Relaxed structures: TiCo2Al

The amount of Ta in TiCo2Al was varied, by putting it in place of one Co atom in cells of 32, 16 and 8 atoms. In each cell the atoms and the lattice relaxed.

Ta substituting for Co in TiCo2Al (Fm-3m), 6.25% Ta, spin-polarized, relaxed in PBEsol (our DFT code):
{"group": "F-43m", "cell": {"a": 11.611}, "sites": [["Al", "16e", 0.1244, 0.1244, 0.3756], ["Al", "16e", 0.1294, 0.1294, 0.8706], ["Co", "4b", 0, 0, 0.5], ["Co", "4c", 0.25, 0.25, 0.25], ["Co", "4d", 0.25, 0.25, 0.75], ["Co", "24f", 0, 0, 0.2525], ["Co", "24g", 0.0006, 0.25, 0.75], ["Ta", "4a", 0, 0, 0], ["Ti", "16e", 0.124, 0.124, 0.624], ["Ti", "16e", 0.1281, 0.1281, 0.1281]]}

Ta substituting for Co in TiCo2Al (Fm-3m), 6.25% Ta, spin-polarized, relaxed in r2SCAN (VASP) (doubtful):
{"group": "F-43m", "cell": {"a": 11.717}, "sites": [["Al", "16e", 0.124, 0.124, 0.376], ["Al", "16e", 0.1301, 0.1301, 0.8699], ["Co", "4b", 0, 0, 0.5], ["Co", "4c", 0.25, 0.25, 0.25], ["Co", "4d", 0.25, 0.25, 0.75], ["Co", "24f", 0, 0, 0.2495], ["Co", "24g", 0.0001, 0.25, 0.75], ["Ta", "4a", 0, 0, 0], ["Ti", "16e", 0.1246, 0.1246, 0.6246], ["Ti", "16e", 0.13, 0.13, 0.13]]}

Ta substituting for Co in TiCo2Al (Fm-3m), 12.5% Ta, spin-polarized, relaxed in PBEsol (our DFT code):
{"group": "P-43m", "cell": {"a": 5.862}, "sites": [["Al", "4e", 0.2429, 0.2429, 0.2429], ["Co", "1a", 0, 0, 0], ["Co", "3c", 0, 0.5, 0.5], ["Co", "3d", 0, 0, 0.5], ["Ta", "1b", 0.5, 0.5, 0.5], ["Ti", "4e", 0.2446, 0.2446, 0.7554]]}

Ta substituting for Co in TiCo2Al (Fm-3m), 12.5% Ta, spin-polarized, relaxed in r2SCAN (VASP) (doubtful):
{"group": "P-43m", "cell": {"a": 5.917}, "sites": [["Al", "4e", 0.2421, 0.2421, 0.2421], ["Co", "1a", 0, 0, 0], ["Co", "3c", 0, 0.5, 0.5], ["Co", "3d", 0, 0, 0.5], ["Ta", "1b", 0.5, 0.5, 0.5], ["Ti", "4e", 0.2425, 0.2425, 0.7575]]}

Ta substituting for Co in TiCo2Al (Fm-3m), 25% Ta, spin-polarized, relaxed in PBEsol (our DFT code):
8
Lattice="0 -2.7463 -2.7463 0 -2.7463 2.7463 -7.0244 0 0" pbc="T T T"
Ta -5.268 -1.373 -1.373
Co -1.756 -1.373 -1.373
Ti -3.293 -2.746 0
Al -0.168 -2.746 0
Al -3.344 0 0
Ti -0.219 0 0
Co -5.268 -1.373 1.373
Co -1.756 -1.373 1.373

Ta substituting for Co in TiCo2Al (Fm-3m), 25% Ta, spin-polarized, relaxed in r2SCAN (VASP) (doubtful):
8
Lattice="0 -2.7697 -2.7697 0 -2.7697 2.7697 -7.0934 0 0" pbc="T T T"
Ta -5.32 -1.385 -1.385
Co -1.773 -1.385 -1.385
Ti -3.313 -2.77 0
Al -0.184 -2.77 0
Al -3.363 0 0
Ti -0.234 0 0
Co -5.32 -1.385 1.385
Co -1.773 -1.385 1.385

Ta substituting for Co in TiCo2Al (Fm-3m), 25% Ta, spin-polarized, relaxed in HSE06 (our DFT code):
8
Lattice="0 -2.8602 -2.8602 0 -2.8602 2.8602 -6.9646 0 0" pbc="T T T"
Ta -5.223 -1.43 -1.43
Co -1.741 -1.43 -1.43
Ti -3.178 -2.86 0
Al -0.164 -2.86 0
Al -3.318 0 0
Ti -0.304 0 0
Co -5.223 -1.43 1.43
Co -1.741 -1.43 1.43

Ta substituting for Co in TiCo2Al (Fm-3m), 25% Ta, spin-polarized, relaxed in HSEsol (our DFT code):
8
Lattice="0 -2.8378 -2.8378 0 -2.8378 2.8378 -6.8454 0 0" pbc="T T T"
Ta -5.134 -1.419 -1.419
Co -1.711 -1.419 -1.419
Ti -3.126 -2.838 0
Al -0.165 -2.838 0
Al -3.258 0 0
Ti -0.297 0 0
Co -5.134 -1.419 1.419
Co -1.711 -1.419 1.419
